W4MnSi (P4/mcc)

The starting structure is that of Nb4CuSi (P4/mcc), with Cu replaced by Mn, and Nb replaced by W.

VASP relaxed the atoms and the lattice in PBE, with PBE PAW potentials (Si, Mn_pv, W_sv), a 520 eV cutoff, Gaussian smearing of 0.1 eV and 5×5×5 k-points along the computed cell's own vectors. The spins are collinear and spin–orbit coupling is left out, so no moment has an orbital part. An atom's moment is the part within a sphere round it, so the atoms' moments needn't add up to the cell's. In a test, such moments on V to Ni lay typically 0.2 to 0.4 μB from measured ordered moments. In a test, a search of spin orders like the one below ended with antiparallel spins for three in four known antiferromagnets, and with parallel ones for seven in eight ferromagnets.

Computing times, on virtual CPUs of a shared Intel Xeon server
Method | k-points | Work | Runs | Total CPU time
PBE (VASP) | 5×5×5 | 1 cell of 12 atoms, relaxed | 7 | 5.8 h
A total includes any relaxation, mostly from another method's geometry, and further runs for band edges, spin states, other properties or references, whose cells and meshes can differ.

The PBE formation energy is against the pure elements, each relaxed by the same method, and has no fitted corrections. In a test on known compounds, such values lay typically 0.05 eV per atom from measured enthalpies, and over 0.18 in one case of ten. It doesn't show whether the crystal is stable against other compounds.

Property | Method and value
Net spin moment of the 12-atom cell | PBE gives 1.65 μB
Formation energy | PBE gives −0.020 eV/atom
Volume | PBE gives 14.69 Å³ per atom

In PBE the state given has parallel spins, and no gap or one of under 0.1 eV. Its spins started with sizes of 4 μB on Mn. The crystal was first relaxed from a start with parallel spins, and two other patterns of signs were then tried at that geometry. The first state is the one given. The nearest other had antiparallel spins that cancel, and lay 3 meV per atom of Mn above it. So small a difference leaves the true order open. The relaxation kept the symmetry of the atoms and their starting spins. Any distortions of under 0.02 Å were then averaged out.

The crystal is tetragonal, P4/mcc (No. 124), with a = 5.995 Å, c = 4.906 Å. These and the sites are of the conventional cell, and the computed one has 12 atoms.

Element | Site | Position | Spin moment in PBE (μB)
Si | 2c | 1/2, 1/2, 1/4 | 0.00
Mn | 2a | 0, 0, 1/4 | 0.71
W | 8m | 0.3351, 0.1584, 0 | 0.02